Crystal record: Li2BiCoO4 (Cm)

The starting structure is that of Li2VCrO4 (C2/m), with Cr replaced by Co, and V replaced by Bi.

Method
VASP relaxed the atoms and the lattice in PBE+U, with PBE PAW potentials (Li_sv, O, Co, Bi), a 520 eV cutoff, Gaussian smearing of 0.05 eV, U = 3.32 eV on Co d and 7×4×7 k-points along the computed cell's own vectors. r2SCAN was run once at that geometry, with no U, from the same starting spins. The spins are collinear and spin–orbit coupling is left out, so no moment has an orbital part. An atom's moment is the part within a sphere round it, so the atoms' moments needn't add up to the cell's. In a test, such moments on V to Ni lay typically 0.2 to 0.4 μB from measured ordered moments. In a test, a search of spin orders like the one below ended with antiparallel spins for three in four known antiferromagnets, and with parallel ones for seven in eight ferromagnets.

Computing times, on virtual CPUs of a shared Intel Xeon server
Method | k-points | Work | Runs | Total CPU time
PBE+U (VASP) | 7×4×7 | 1 cell of 16 atoms, relaxed | 25 | 16 h
r2SCAN (VASP) | 7×4×7 | 1 cell of 16 atoms, fixed geometry | 1 | 1.8 h
A total includes any relaxation, mostly from another method's geometry, and further runs for band edges, spin states, other properties or references, whose cells and meshes can differ.

The relaxed crystal lies within 0.1 Å of the higher symmetry C2/m. In a test of crystals so near a higher symmetry, about one in twenty had stopped over 1 meV per atom short of its minimum. In a metal, r2SCAN tends to overstate moments. The PBE+U formation energy is against the pure elements, each relaxed by the same method but with no U on Co. It includes the fitted corrections of Wang et al. (2021) that the Materials Project uses: −0.687 eV for each O and −1.638 eV for each Co. In a test on known compounds, such values lay typically 0.05 eV per atom from measured enthalpies, and over 0.18 in one case of ten. It doesn't show whether the crystal is stable against other compounds.

Results
Net spin moment of the 16-atom cell: PBE+U gives 0.03 μB, r2SCAN gives 0.01 μB
Formation energy: PBE+U gives −1.655 eV/atom
Volume: PBE+U gives 11.25 Å³ per atom

In PBE+U the state given has antiparallel spins that cancel, and no gap or one of under 0.1 eV. Its spins started with sizes of 4 μB on Co. The crystal was first relaxed from a start with parallel spins, and one other pattern of signs was then tried at that geometry. That lay 9 meV per atom of Co below the first state, so it was relaxed in its turn and was taken further. The first had parallel spins, with a net moment of 6.29 μB for this cell. So small a difference leaves the true order open. The same was done from low starting moments on Co, which ended 98 meV per atom higher, with up to 1.2 μB on Co. While the symmetry was kept, the lowest of these states had partly filled d levels and no gap. So it was relaxed again with no symmetry, which lets the d orbitals fill otherwise. That lowered it by 16 meV per atom, and gave the structure and values here. The orders weren't compared again. Any distortions of under 0.02 Å were then averaged out. The crystal started in the space group C2/m and ended in Cm. That change may belong to this one state at 0 K, and need not be seen in a sample.

Structure
The crystal is monoclinic, Cm (No. 8), with a = 20.194 Å, b = 3.199 Å, c = 5.617 Å, β = 97.1°. These and the sites are of the conventional cell, and the computed one has 16 atoms.

Element | Site | Position | Spin moment in PBE+U (μB) | Spin moment in r2SCAN (μB)
Li | 2a | 0.9975, 0, 0.9966 | 0.00 | 0.00
Li | 2a | 0.7422, 0, 0.3038 | 0.00 | 0.00
Li | 2a | 0.4981, 0, 0.4958 | 0.00 | 0.00
Li | 2a | 0.2525, 0, 0.6913 | 0.00 | 0.00
O | 2a | 0.9348, 0, 0.3194 | −0.16 | −0.19
O | 2a | 0.1859, 0, 0.1095 | 0.20 | 0.22
O | 2a | 0.5640, 0, 0.1942 | 0.22 | 0.27
O | 2a | 0.6800, 0, 0.5554 | 0.22 | 0.26
O | 2a | 0.3153, 0, 0.4411 | −0.21 | −0.26
O | 2a | 0.8094, 0, 0.8876 | −0.19 | −0.22
O | 2a | 0.0601, 0, 0.6762 | 0.17 | 0.20
O | 2a | 0.4309, 0, 0.8031 | −0.21 | −0.27
Co | 2a | 0.8761, 0, 0.6181 | −2.76 | −2.77
Co | 2a | 0.1191, 0, 0.3783 | 2.76 | 2.78
Bi | 2a | 0.3689, 0, 0.1117 | −0.08 | −0.05
Bi | 2a | 0.6261, 0, 0.8847 | 0.08 | 0.05